Relaxed structures: Ag2CuSnTe4

Films of Ag2CuSnTe4 with (100) faces were cut to different thicknesses. Each has the bulk's composition, and bare surfaces. Indices refer to the conventional cell of the ordered crystal (I-42m). On the tetragonal axes of the simpler crystal in which Cu and Sn aren't told apart, (100) is of the type {110}. The in-plane lattice was held at the bulk's, and all atoms relaxed.

Ag2CuSnTe4 (I-42m), relaxed in PBEsol:
{"group": "I-42m", "cell": {"a": 6.103, "c": 12.842}, "sites": [["Ag", "4d", 0, 0.5, 0.25], ["Cu", "2a", 0, 0, 0], ["Sn", "2b", 0, 0, 0.5], ["Te", "8i", 0.2306, 0.2306, 0.8775]]}

The (100) surface of Ag2CuSnTe4 (I-42m), 6.1 Å film, relaxed in PBEsol:
16
Lattice="12.8419 0 0 0 6.1029 0 0 0 18.8662" pbc="T T F"
Te 7.025 1.252 6.159
Te 5.817 4.851 6.159
Cu 6.421 3.051 7.959
Sn 0 3.051 8.385
Ag 8.443 1.075 8.471
Ag 4.399 5.028 8.471
Te 4.467 1.709 9.105
Te 8.375 4.394 9.105
Te 10.887 1.343 9.761
Te 1.954 4.76 9.761
Ag 2.022 1.976 10.395
Ag 10.82 4.127 10.395
Sn 6.421 0 10.481
Cu 0 0 10.907
Te 0.604 1.8 12.707
Te 12.238 4.303 12.707

The (100) surface of Ag2CuSnTe4 (I-42m), 9.2 Å film, relaxed in PBEsol:
24
Lattice="12.8419 0 0 0 6.1029 0 0 0 21.9176" pbc="T T F"
Te 7.155 1.202 6.354
Te 5.687 4.901 6.354
Sn 0 3.051 7.76
Cu 6.421 3.051 7.988
Ag 8.937 0.795 8.324
Ag 3.905 5.308 8.324
Te 4.789 1.628 9.368
Te 8.053 4.475 9.368
Te 11.321 1.421 9.461
Te 1.521 4.682 9.461
Cu 0 0 10.959
Sn 6.421 0 10.959
Ag 3.11 3.051 10.959
Ag 9.732 3.051 10.959
Te 1.521 1.421 12.457
Te 8.053 1.628 12.55
Te 4.789 4.475 12.55
Te 11.321 4.682 12.457
Ag 3.905 0.795 13.594
Ag 8.937 5.308 13.594
Cu 6.421 3.051 13.929
Sn 0 3.051 14.158
Te 5.687 1.202 15.564
Te 7.155 4.901 15.564

The (100) surface of Ag2CuSnTe4 (I-42m), 9.2 Å film, relaxed in r2SCAN:
24
Lattice="13.0838 0 0 0 6.1458 0 0 0 21.9176" pbc="T T F"
Te 7.267 1.206 6.275
Te 5.817 4.94 6.275
Sn 0 3.073 7.739
Cu 6.542 3.073 7.943
Ag 9.124 0.794 8.247
Ag 3.96 5.352 8.247
Te 11.54 1.436 9.426
Te 4.912 1.626 9.368
Te 8.172 4.519 9.368
Te 1.544 4.71 9.426
Cu 0 0 10.959
Sn 6.542 0 10.959
Ag 3.171 3.073 10.959
Ag 9.913 3.073 10.959
Te 1.544 1.436 12.492
Te 8.172 1.626 12.55
Te 4.912 4.519 12.55
Te 11.54 4.71 12.492
Ag 3.96 0.794 13.671
Ag 9.124 5.352 13.671
Cu 6.542 3.073 13.975
Sn 0 3.073 14.178
Te 5.817 1.206 15.643
Te 7.267 4.94 15.643

The (100) surface of Ag2CuSnTe4 (I-42m), 12.2 Å film, relaxed in PBEsol:
32
Lattice="12.8419 0 0 0 6.1029 0 0 0 24.9691" pbc="T T F"
Te 7.087 1.24 6.374
Te 5.754 4.863 6.374
Sn 0 3.051 7.675
Cu 6.421 3.051 8.084
Ag 8.802 0.926 8.434
Ag 4.04 5.176 8.434
Te 11.323 1.378 9.35
Te 1.519 4.725 9.35
Te 4.867 1.562 9.49
Te 7.975 4.54 9.49
Cu 0 0 10.93
Ag 9.627 2.884 10.861
Ag 3.214 3.219 10.861
Sn 6.421 0 11.217
Te 1.653 1.415 12.217
Te 11.189 4.688 12.217
Te 8.074 1.636 12.752
Te 4.768 4.467 12.752
Sn 0 3.051 13.752
Cu 6.421 3.051 14.039
Ag 3.206 0.167 14.108
Ag 9.635 5.935 14.108
Te 11.288 1.489 15.479
Te 1.554 4.614 15.479
Te 4.902 1.674 15.619
Te 7.94 4.429 15.619
Ag 2.381 2.125 16.535
Ag 10.461 3.978 16.535
Cu 0 0 16.885
Sn 6.421 0 17.294
Te 0.666 1.812 18.595
Te 12.175 4.291 18.595

The (100) surface of Ag2CuSnTe4 (I-42m), 12.2 Å film, relaxed in r2SCAN:
32
Lattice="13.0838 0 0 0 6.1458 0 0 0 24.9691" pbc="T T F"
Te 7.218 1.233 6.289
Te 5.866 4.913 6.289
Sn 0 3.073 7.63
Cu 6.542 3.073 8.009
Ag 9.038 0.85 8.299
Ag 4.046 5.296 8.299
Te 11.537 1.412 9.305
Te 1.547 4.734 9.305
Te 4.988 1.584 9.472
Te 8.096 4.561 9.472
Cu 0 0 10.89
Ag 9.82 2.922 10.872
Ag 3.263 3.224 10.872
Sn 6.542 0 11.187
Te 1.64 1.431 12.235
Te 11.444 4.714 12.235
Te 8.182 1.642 12.734
Te 4.902 4.504 12.734
Sn 0 3.073 13.782
Ag 3.278 0.151 14.097
Cu 6.542 3.073 14.079
Ag 9.805 5.995 14.097
Te 11.53 1.488 15.497
Te 1.554 4.657 15.497
Te 4.995 1.661 15.665
Te 8.088 4.485 15.665
Ag 2.496 2.223 16.67
Ag 10.588 3.923 16.67
Cu 0 0 16.96
Sn 6.542 0 17.339
Te 0.676 1.84 18.68
Te 12.408 4.306 18.68

The (100) surface of Ag2CuSnTe4 (I-42m), 15.3 Å film, relaxed in PBEsol:
40
Lattice="12.8419 0 0 0 6.1029 0 0 0 28.0205" pbc="T T F"
Te 7.111 1.226 6.345
Te 5.731 4.877 6.345
Sn 0 3.051 7.72
Cu 6.421 3.051 8.035
Ag 8.854 0.877 8.367
Ag 3.988 5.226 8.367
Te 11.318 1.378 9.396
Te 4.826 1.591 9.428
Te 8.016 4.512 9.428
Te 1.524 4.725 9.396
Ag 9.685 2.961 10.897
Ag 3.157 3.141 10.897
Cu 0 0 10.956
Sn 6.421 0 11.087
Te 1.566 1.439 12.325
Te 11.276 4.664 12.325
Te 8.04 1.655 12.649
Te 4.802 4.448 12.649
Ag 3.129 0 14.01
Ag 9.712 0 14.01
Sn 0 3.051 14.01
Cu 6.421 3.051 14.01
Te 4.802 1.655 15.372
Te 8.04 4.448 15.372
Te 11.276 1.439 15.696
Te 1.566 4.664 15.696
Sn 6.421 0 16.933
Cu 0 0 17.064
Ag 3.157 2.961 17.124
Ag 9.685 3.141 17.124
Te 1.524 1.378 18.625
Te 8.016 1.591 18.593
Te 4.826 4.512 18.593
Te 11.318 4.725 18.625
Ag 3.988 0.877 19.654
Ag 8.854 5.226 19.654
Cu 6.421 3.051 19.985
Sn 0 3.051 20.3
Te 5.731 1.226 21.675
Te 7.111 4.877 21.675

The (100) surface of Ag2CuSnTe4 (I-42m), 15.3 Å film, relaxed in r2SCAN:
40
Lattice="13.0838 0 0 0 6.1458 0 0 0 28.0205" pbc="T T F"
Te 7.24 1.22 6.26
Te 5.844 4.926 6.26
Sn 0 3.073 7.657
Cu 6.542 3.073 7.961
Ag 9.074 0.828 8.249
Ag 4.01 5.318 8.249
Te 11.54 1.405 9.332
Te 1.544 4.741 9.332
Te 4.948 1.607 9.409
Te 8.135 4.539 9.409
Cu 0 0 10.917
Ag 9.876 2.987 10.885
Ag 3.208 3.159 10.885
Sn 6.542 0 11.063
Te 1.565 1.456 12.325
Te 11.519 4.69 12.325
Te 8.166 1.65 12.625
Te 4.918 4.496 12.625
Ag 3.188 0 14.01
Ag 9.896 0 14.01
Sn 0 3.073 14.01
Cu 6.542 3.073 14.01
Te 4.918 1.65 15.395
Te 8.166 4.496 15.395
Te 11.519 1.456 15.695
Te 1.565 4.69 15.695
Sn 6.542 0 16.957
Cu 0 0 17.103
Ag 3.208 2.987 17.135
Ag 9.876 3.159 17.135
Te 8.135 1.607 18.612
Te 4.948 4.539 18.612
Te 1.544 1.405 18.689
Te 11.54 4.741 18.689
Ag 4.01 0.828 19.771
Ag 9.074 5.318 19.771
Cu 6.542 3.073 20.059
Sn 0 3.073 20.363
Te 5.844 1.22 21.761
Te 7.24 4.926 21.761
